Relaxed structures: TiSi2

In TiSi2, every Ti atom was replaced by Hf, Ta or W. Each began in the structure of TiSi2, and the atoms and the lattice relaxed within its symmetry.

WSi2 (Immm), held on the lattice of TiSi2, relaxed in PBEsol:
{"group": "Immm", "cell": {"a": 2.93, "b": 3.391, "c": 8.339}, "sites": [["Si", "4i", 0, 0, 0.3364], ["W", "2a", 0, 0, 0]]}
